Relaxed structures: TaCo2

In TaCo2, a fraction x of the Ta atoms was replaced by Nb. Every composition used one cell of 24 atoms with 8 of these sites, and the atoms and the lattice relaxed.

TaCo2 (Cmcm), spin-polarized, relaxed in PBEsol:
{"group": "Cmcm", "cell": {"a": 4.697, "b": 8.136, "c": 7.662}, "sites": [["Co", "4b", 0, 0.5, 0], ["Co", "4c", 0, 0.3323, 0.75], ["Co", "8g", 0.2485, 0.0838, 0.75], ["Ta", "8f", 0, 0.1667, 0.0658]]}

TaCo2 (Cmcm), spin-polarized, relaxed in r2SCAN (doubtful):
{"group": "Cmcm", "cell": {"a": 4.782, "b": 8.288, "c": 7.77}, "sites": [["Co", "4a", 0, 0, 0], ["Co", "4c", 0, 0.1703, 0.25], ["Co", "8g", 0.2446, 0.4148, 0.25], ["Ta", "8f", 0, 0.3334, 0.5588]]}

Ta3NbCo8 (Imm2), spin-polarized, relaxed in r2SCAN (doubtful):
{"group": "Imm2", "cell": {"a": 4.785, "b": 15.596, "c": 8.286}, "sites": [["Co", "2a", 0, 0, 0.83], ["Co", "2b", 0, 0.5, 0.8301], ["Co", "4c", 0.2451, 0, 0.5851], ["Co", "4c", 0.2455, 0.5, 0.5848], ["Co", "4d", 0, 0.1252, 0.9992], ["Co", "4d", 0, 0.2508, 0.1701], ["Co", "4d", 0, 0.3752, 0.0008], ["Co", "8e", 0.245, 0.2499, 0.415], ["Nb", "4d", 0, 0.3451, 0.6665], ["Ta", "4d", 0, 0.0957, 0.3323], ["Ta", "4d", 0, 0.154, 0.6665], ["Ta", "4d", 0, 0.4045, 0.3345]]}

TaNbCo4 (Cmc21), spin-polarized, relaxed in PBEsol:
{"group": "Cmc2_1", "cell": {"a": 4.701, "b": 8.144, "c": 7.661}, "sites": [["Co", "4a", 0, 0, 0.0009], ["Co", "4a", 0, 0.1678, 0.2502], ["Co", "8b", 0.2482, 0.4161, 0.2502], ["Nb", "4a", 0, 0.3333, 0.9336], ["Ta", "4a", 0, 0.3333, 0.565]]}

TaNbCo4 (Cmc21), spin-polarized, relaxed in r2SCAN (doubtful):
{"group": "Cmc2_1", "cell": {"a": 4.784, "b": 8.286, "c": 7.863}, "sites": [["Co", "4a", 0, 0.0001, 0.4998], ["Co", "4a", 0, 0.1695, 0.25], ["Co", "8b", 0.2458, 0.4152, 0.2501], ["Nb", "4a", 0, 0.3334, 0.9404], ["Ta", "4a", 0, 0.3334, 0.5596]]}

TaNb3Co8 (Imm2), spin-polarized, relaxed in r2SCAN (doubtful):
{"group": "Imm2", "cell": {"a": 4.789, "b": 15.761, "c": 8.292}, "sites": [["Co", "2a", 0, 0, 0.8306], ["Co", "2b", 0, 0.5, 0.8305], ["Co", "4c", 0.2455, 0.5, 0.5845], ["Co", "4c", 0.2464, 0, 0.5848], ["Co", "4d", 0, 0.1248, 0.0011], ["Co", "4d", 0, 0.2495, 0.1693], ["Co", "4d", 0, 0.3749, 0.9989], ["Co", "8e", 0.2462, 0.2501, 0.4154], ["Nb", "4d", 0, 0.095, 0.3341], ["Nb", "4d", 0, 0.155, 0.667], ["Nb", "4d", 0, 0.4045, 0.3326], ["Ta", "4d", 0, 0.3453, 0.6664]]}

NbCo2 (Cmcm), spin-polarized, relaxed in PBEsol:
{"group": "Cmcm", "cell": {"a": 4.711, "b": 8.159, "c": 7.652}, "sites": [["Co", "4a", 0, 0, 0], ["Co", "4c", 0, 0.1682, 0.25], ["Co", "8g", 0.2476, 0.4158, 0.25], ["Nb", "8f", 0, 0.3333, 0.565]]}

NbCo2 (Cmcm), spin-polarized, relaxed in r2SCAN (doubtful):
{"group": "Cmcm", "cell": {"a": 4.792, "b": 8.298, "c": 7.899}, "sites": [["Co", "4a", 0, 0, 0], ["Co", "4c", 0, 0.1692, 0.25], ["Co", "8g", 0.2464, 0.4155, 0.25], ["Nb", "8f", 0, 0.3333, 0.5597]]}
